Relaxed structures: HfTiO4

In HfTiO4, every Ti atom was replaced by Si, V, Ge or Sn. Each began in the structure of HfTiO4, and the atoms and the lattice relaxed within its symmetry.

HfSiO4 (P-4m2), held on the lattice of HfTiO4, relaxed in PBE (VASP):
{"group": "P-4m2", "cell": {"a": 3.501, "c": 5.234}, "sites": [["Hf", "1c", 0.5, 0.5, 0.5], ["O", "2g", 0, 0.5, 0.1462], ["O", "2g", 0, 0.5, 0.679], ["Si", "1a", 0, 0, 0]]}
